Pb2CdS3 (Cmcm)

The starting structure is that of PbS (Fm-3m), with 1/3 of the Pb replaced by Cd in one ordered arrangement.

Structure relaxed by HSE06 in our DFT code. Relaxed separately: r2SCAN (our DFT code) and the machine-learned potential PET-MAD-S 1.6.

Computing times, on virtual CPUs of a shared AMD EPYC server
Method | k-points | One run
HSE06 (our DFT code) | 5×5×5 | 66 s on 6 CPUs
HSE06 (VASP) | 3×3×3 | not given
r2SCAN (our DFT code) | 5×5×5 | 69 s on 1 CPU
mBJ (VASP) | 5×5×5 | not given
TASK (VASP) | 5×5×5 | not given
TPSSh (VASP) | 3×3×3 | not given
PET-MAD-S 1.6 | n/a | under 1 s on 1 CPU
One run is the wall time to compute the 12-atom cell from scratch, at fixed geometry with those k-points, plus any analysis of its bands, orbitals and charges, which differs between methods. Semilocal runs correct the energies, forces and stresses of HSE06 (VASP) for a coarse k-mesh, and a single run's time leaves them out.

Spin-orbit coupling is left out of the properties listed below, though the crystal holds Pb. The formation energy's elemental references include the S8 molecule.

Property | HSE06 | r2SCAN | PET-MAD-S 1.6
Band gap (eV) | 1.10 | 0.76 | n/a
Formation energy (eV/atom) | −0.575 | −0.685 | −0.696
Volume per atom (Å³) | 24.69 | 24.71 | 24.73
Harmonic-mean electron mass (m_e) | n/a | 0.495 | n/a
Harmonic-mean hole mass (m_e) | n/a | 0.40 | n/a
Highest TO phonon at Γ (cm⁻¹) | n/a | n/a | 262

In HSE06 the gap is indirect; the conduction edge is mainly Cd s and Pb p. PBEsol in our DFT code disagrees on the harmonic-mean electron mass, giving 0.902 m_e. Local-orbital LDA in the program CP2K disagrees on the band gap, giving 0.00 eV.

At 0 K, PBEsol in our DFT code finds it unstable, with imaginary vibration at the zone centre (down to 50i cm⁻¹).

The crystal is orthorhombic (Cmcm). Its primitive cell in fractional coordinates:
a, b, c = 9.044, 9.044, 5.883 Å; α, β, γ = 90°, 90°, 142°
S 0.0835 0.9165 0.25
S 0.4289 0.5711 0.25
S 0.7322 0.2678 0.25
S 0.5711 0.4289 0.75
S 0.9165 0.0835 0.75
S 0.2678 0.7322 0.75
Cd 0.42 0.58 0.75
Cd 0.58 0.42 0.25
Pb 0.7483 0.2517 0.75
Pb 0.0799 0.9201 0.75
Pb 0.2517 0.7483 0.25
Pb 0.9201 0.0799 0.25

Cd has 6 S at 2.58 to 2.95 Å; Pb has 6 S at 2.79 to 3.21 Å.